Relaxed structures: In5P2As2Sb

In In5P2As2Sb, every As atom was replaced by N or Bi. Each began in the structure of In5P2As2Sb, and the atoms and the lattice relaxed within its symmetry.

In5P2As2Sb (C2), relaxed in GAM (VASP):
{"group": "C2", "cell": {"a": 13.896, "b": 6.243, "c": 9.836, "beta": 134.74}, "sites": [["As", "4c", 0.0974, 0.6505, 0.2926], ["In", "2a", 0, 0.3817, 0], ["In", "4c", 0.1129, 0.8863, 0.8228], ["In", "4c", 0.2106, 0.4237, 0.6125], ["P", "4c", 0.1962, 0.149, 0.094], ["Sb", "2b", 0, 0.1493, 0.5]]}

In5P2N2Sb (C2), relaxed in PBEsol (VASP):
{"group": "C2", "cell": {"a": 12.29, "b": 5.661, "c": 8.756, "beta": 133.39}, "sites": [["In", "2a", 0, 0.4625, 0], ["In", "4c", 0.1391, 0.9236, 0.8592], ["In", "4c", 0.2199, 0.3387, 0.6316], ["N", "4c", 0.1917, 0.6544, 0.0842], ["P", "4c", 0.0923, 0.1493, 0.2793], ["Sb", "2b", 0, 0.6556, 0.5]]}

In5P2N2Sb (C2), relaxed in GAM (VASP):
{"group": "C2", "cell": {"a": 12.651, "b": 5.78, "c": 8.999, "beta": 133.84}, "sites": [["In", "2a", 0, 0.4517, 0], ["In", "4c", 0.135, 0.9234, 0.8541], ["In", "4c", 0.2219, 0.3459, 0.6321], ["N", "4c", 0.1918, 0.6544, 0.0862], ["P", "4c", 0.0924, 0.1496, 0.2831], ["Sb", "2b", 0, 0.6516, 0.5]]}

In5P2Bi2Sb (C2), relaxed in PBEsol (VASP):
{"group": "C2", "cell": {"a": 14.078, "b": 6.344, "c": 9.964, "beta": 134.72}, "sites": [["Bi", "4c", 0.0945, 0.6493, 0.2873], ["In", "2a", 0, 0.3437, 0], ["In", "4c", 0.1211, 0.9031, 0.8246], ["In", "4c", 0.204, 0.4262, 0.6218], ["P", "4c", 0.1998, 0.15, 0.0918], ["Sb", "2b", 0, 0.149, 0.5]]}

In5P2Bi2Sb (C2), relaxed in GAM (VASP):
{"group": "C2", "cell": {"a": 14.528, "b": 6.546, "c": 10.291, "beta": 134.67}, "sites": [["Bi", "4c", 0.0949, 0.6486, 0.2893], ["In", "2a", 0, 0.3407, 0], ["In", "4c", 0.1235, 0.9035, 0.8279], ["In", "4c", 0.2051, 0.4278, 0.6276], ["P", "4c", 0.1991, 0.1499, 0.0902], ["Sb", "2b", 0, 0.1496, 0.5]]}
